Computed properties of VCrH (Cm)

This crystal was derived from VMoH (Cm; itself made from V2H by substitution) by replacing Mo by Cr.

We optimised the atoms and lattice with plane-wave PBE in VASP, keeping the symmetry. We then ran r2SCAN (VASP) on the result. For comparison we relaxed it with the machine-learned potential MACE-MPA-0.

Computing times, on virtual CPUs of a shared server
Method | k-points | One run
PBE (VASP) | 14×14×8 | 97 s on 1 CPU
r2SCAN (VASP) | 14×14×8 | 2.8 min on 1 CPU
MACE-MPA-0 | n/a | under 1 s on 1 CPU
One run is the wall time to compute the 3-atom cell from scratch, at fixed geometry with those k-points, plus any analysis of its bands, orbitals and charges, which differs between methods.

The density of states is a broadened average over interpolated bands, and can be 20% or more from the value at the Fermi level itself. The properties listed below are for a state with no moment on Cr. The Fermi velocity is from interpolated bands, which at times puts it 10 to 20% too low.

data_VCrH
_symmetry_space_group_name_H-M 'Cm'
_symmetry_Int_Tables_number 8
_cell_length_a 4.334
_cell_length_b 2.881
_cell_length_c 4.373
_cell_angle_alpha 90
_cell_angle_beta 97.34
_cell_angle_gamma 90
loop_
_atom_site_label
_atom_site_fract_x
_atom_site_fract_y
_atom_site_fract_z
H1 0.9999 0 0.0077
V1 0.277 0 0.7249
Cr1 0.7231 0 0.2674

Formation energy (eV/atom): PBE gives −0.043, MACE-MPA-0 gives −0.056
Volume per atom (Å³): PBE gives 9.03, MACE-MPA-0 gives 9.05
Bulk modulus (GPa): MACE-MPA-0 gives 189
Density of states at E_F (states/eV per atom): PBE gives 0.60, r2SCAN gives 0.52
Mean Fermi velocity (10⁵ m/s): PBE gives 2.8, r2SCAN gives 3.2

It has no band gap in PBE, and the states at the Fermi level are mainly Cr d and V d.

At 0 K, MACE-MPA-0 finds no imaginary vibration at the zone centre.